Relaxed structures: AuSe

In AuSe, every Au atom was replaced by Cu or Ag. Each began in the structure of AuSe, and the atoms and the lattice relaxed within its symmetry.

AuSe (I4/m), unstable to distortion according to a learned potential, relaxed in r2SCAN (VASP):
{"group": "I4/m", "cell": {"a": 8.607, "c": 5.307}, "sites": [["Au", "8h", 0.0839, 0.2817, 0], ["Se", "8h", 0.1393, 0.3033, 0.5]]}

AuSe (I4/m), unstable to distortion according to a learned potential, relaxed in PBEsol (GPAW):
{"group": "I4/m", "cell": {"a": 8.549, "c": 5.261}, "sites": [["Au", "8h", 0.0831, 0.2828, 0], ["Se", "8h", 0.1372, 0.3012, 0.5]]}

AuSe (I4/m), unstable to distortion according to a learned potential, relaxed in N12 (VASP):
{"group": "I4/m", "cell": {"a": 8.668, "c": 5.25}, "sites": [["Au", "8h", 0.0838, 0.2819, 0], ["Se", "8h", 0.1436, 0.306, 0.5]]}

AuSe (I4/m), unstable to distortion according to a learned potential, relaxed in LDA (SIESTA):
{"group": "I4/m", "cell": {"a": 8.283, "c": 5.278}, "sites": [["Au", "8h", 0.0745, 0.2792, 0], ["Se", "8h", 0.1288, 0.2861, 0.5]]}

CuSe (I4/m), relaxed in r2SCAN (VASP):
{"group": "I4/m", "cell": {"a": 8.216, "c": 4.903}, "sites": [["Cu", "8h", 0.0851, 0.2888, 0], ["Se", "8h", 0.1429, 0.3074, 0.5]]}

CuSe (I4/m), relaxed in PBEsol (GPAW):
{"group": "I4/m", "cell": {"a": 8.097, "c": 4.869}, "sites": [["Cu", "8h", 0.0813, 0.2896, 0], ["Se", "8h", 0.1412, 0.3014, 0.5]]}

CuSe (I4/m), relaxed in N12 (VASP):
{"group": "I4/m", "cell": {"a": 8.238, "c": 4.829}, "sites": [["Cu", "8h", 0.0822, 0.29, 0], ["Se", "8h", 0.1481, 0.306, 0.5]]}

CuSe (I4/m), relaxed in LDA (SIESTA):
{"group": "I4/m", "cell": {"a": 7.841, "c": 4.909}, "sites": [["Cu", "8h", 0.076, 0.2944, 0], ["Se", "8h", 0.131, 0.2876, 0.5]]}

AgSe (I4/m), relaxed in PBEsol (GPAW):
{"group": "I4/m", "cell": {"a": 8.593, "c": 5.164}, "sites": [["Ag", "8h", 0.0763, 0.2882, 0], ["Se", "8h", 0.1403, 0.2922, 0.5]]}

AgSe (I4/m), relaxed in N12 (VASP):
{"group": "I4/m", "cell": {"a": 8.782, "c": 5.154}, "sites": [["Ag", "8h", 0.0763, 0.2887, 0], ["Se", "8h", 0.1476, 0.2961, 0.5]]}

AgSe (I4/m), relaxed in LDA (SIESTA):
{"group": "I4/m", "cell": {"a": 8.293, "c": 5.199}, "sites": [["Ag", "8h", 0.0695, 0.289, 0], ["Se", "8h", 0.1301, 0.2765, 0.5]]}

CuSe (I4/m), held on the lattice of AuSe, relaxed in r2SCAN (VASP):
{"group": "I4/m", "cell": {"a": 8.606, "c": 5.309}, "sites": [["Cu", "8h", 0.0956, 0.2889, 0], ["Se", "8h", 0.1531, 0.3256, 0.5]]}

CuSe (I4/m), held on the lattice of AuSe, relaxed in PBEsol (GPAW):
{"group": "I4/m", "cell": {"a": 8.55, "c": 5.261}, "sites": [["Cu", "8h", 0.0949, 0.2907, 0], ["Se", "8h", 0.1521, 0.324, 0.5]]}

CuSe (I4/m), held on the lattice of AuSe, relaxed in N12 (VASP):
{"group": "I4/m", "cell": {"a": 8.671, "c": 5.249}, "sites": [["Cu", "8h", 0.0904, 0.2844, 0], ["Se", "8h", 0.1605, 0.3244, 0.5]]}

CuSe (I4/m), held on the lattice of AuSe, relaxed in LDA (SIESTA):
{"group": "I4/m", "cell": {"a": 8.283, "c": 5.278}, "sites": [["Cu", "8h", 0.1007, 0.3083, 0], ["Se", "8h", 0.138, 0.3191, 0.5]]}
